Crystal record: Hf3MoTi2N6 (C2/m)

Hf3MoTi2N6 was modelled from Hf3ZrTi2N6 (C2/m; itself made from TiN by substitution) by replacing Zr by Mo.

We optimised the atoms and lattice with plane-wave r2SCAN in VASP, keeping the symmetry. For comparison we relaxed it with the machine-learned potential PET-OMAD-S.

Computing times, on virtual CPUs of a shared Intel Xeon server
Method | k-points | One run
r2SCAN (VASP) | 8×8×5 | 3.7 min on 6 CPUs
LAK (VASP) | 8×8×5 | 8.3 min on 4 CPUs
PET-OMAD-S | n/a | under 1 s on 1 CPU
One run is the wall time to compute the 12-atom cell from scratch, at fixed geometry with those k-points, plus any analysis of its bands, orbitals and charges, which differs between methods.

A machine-learned potential finds that this structure, once disturbed, distorts and gains at least 7 meV per atom. The density of states is a broadened average over interpolated bands, and can be 20% or more from the value at the Fermi level itself.

data_Hf3MoTi2N6
_symmetry_space_group_name_H-M 'C2/m'
_symmetry_Int_Tables_number 12
_cell_length_a 9.854
_cell_length_b 4.407
_cell_length_c 6.228
_cell_angle_alpha 90
_cell_angle_beta 108.37
_cell_angle_gamma 90
loop_
_atom_site_label
_atom_site_fract_x
_atom_site_fract_y
_atom_site_fract_z
N1 0 0.5 0.5
N2 0.1725 0 0.3451
N3 0.8261 0 0.1735
N4 0 0.5 0
Ti1 0.6543 0 0.3234
Mo1 0 0 0
Hf1 0.33 0 0.1655
Hf2 0 0 0.5

At 0 K, PET-OMAD-S finds it unstable, with imaginary vibration at the zone centre (down to 119i cm⁻¹).

Property | r2SCAN | PET-OMAD-S
Formation energy (eV/atom) | −1.711 | −1.664
Volume per atom (Å³) | 10.70 | 10.50
Bulk modulus (GPa) | n/a | 272
Density of states within 0.4 eV of E_F (states/eV per atom) | 0.41 | n/a

It has no band gap in r2SCAN, and the states at the Fermi level are mainly Ti d and Mo d.